Li4BiNi3O8 (R-3m)

The starting structure is Materials Project mp-756926.

Method
VASP relaxed the atoms and the lattice in PBE+U, with PBE PAW potentials (Li_sv, O, Ni_pv, Bi), a 520 eV cutoff, Gaussian smearing of 0.05 eV, U = 6.2 eV on Ni d and 5×5×5 k-points along the computed cell's own vectors. r2SCAN was run once at that geometry, with no U, from the same starting spins. The spins are collinear and spin–orbit coupling is left out, so no moment has an orbital part. An atom's moment is the part within a sphere round it, so the atoms' moments needn't add up to the cell's. In a test, such moments on V to Ni lay typically 0.2 to 0.4 μB from measured ordered moments. In a test, a search of spin orders like the one below ended with antiparallel spins for three in four known antiferromagnets, and with parallel ones for seven in eight ferromagnets.

Computing times, on virtual CPUs of a shared Intel Xeon server
Method | k-points | Work | Runs | Total CPU time
PBE+U (VASP) | 5×5×5 | 1 cell of 16 atoms, relaxed | 8 | 1.8 h
r2SCAN (VASP) | 5×5×5 | 1 cell of 16 atoms, fixed geometry | 1 | 15 min
A total includes any relaxation, mostly from another method's geometry, and further runs for band edges, spin states, other properties or references, whose cells and meshes can differ.

In a metal, r2SCAN tends to overstate moments. The PBE+U formation energy is against the pure elements, each relaxed by the same method but with no U on Ni. It includes the fitted corrections of Wang et al. (2021) that the Materials Project uses: −0.687 eV for each O and −2.541 eV for each Ni. In a test on known compounds, such values lay typically 0.05 eV per atom from measured enthalpies, and over 0.18 in one case of ten. It doesn't show whether the crystal is stable against other compounds.

Structure
The crystal is trigonal, R-3m (No. 166, hexagonal axes), with a = 6.064 Å, c = 14.798 Å. These and the sites are of the conventional cell, and the computed one has 16 atoms.

Element | Site | Position | Spin moment in PBE+U (μB) | Spin moment in r2SCAN (μB)
Li | 9d | 0, 1/2, 1/2 | 0.00 | 0.00
Li | 3b | 0, 0, 1/2 | 0.00 | 0.00
O | 18h | 0.1677, 0.3354, 0.0807 | 0.03 | 0.09
O | 6c | 0, 0, 0.2618 | −0.12 | 0.00
Ni | 9e | 0, 1/2, 0 | 1.68 | 1.46
Bi | 3a | 0, 0, 0 | −0.01 | −0.02

Results
Net spin moment of the 16-atom cell: PBE+U gives 5.00 μB, r2SCAN gives 5.00 μB
Formation energy: PBE+U gives −1.631 eV/atom
Volume: PBE+U gives 9.82 Å³ per atom

In PBE+U the state given has parallel spins, and no gap or one of under 0.1 eV. Its spins started with sizes of 1 μB on Ni. The crystal was first relaxed from a start with parallel spins, and one other pattern of signs was then tried at that geometry. The first state is the one given. The other had antiparallel spins that don't cancel, with a net moment of 1.47 μB for this cell, and lay 13 meV per atom of Ni above it. An order that wasn't tried may lie lower. The relaxation kept the symmetry of the atoms and their starting spins. Any distortions of under 0.02 Å were then averaged out.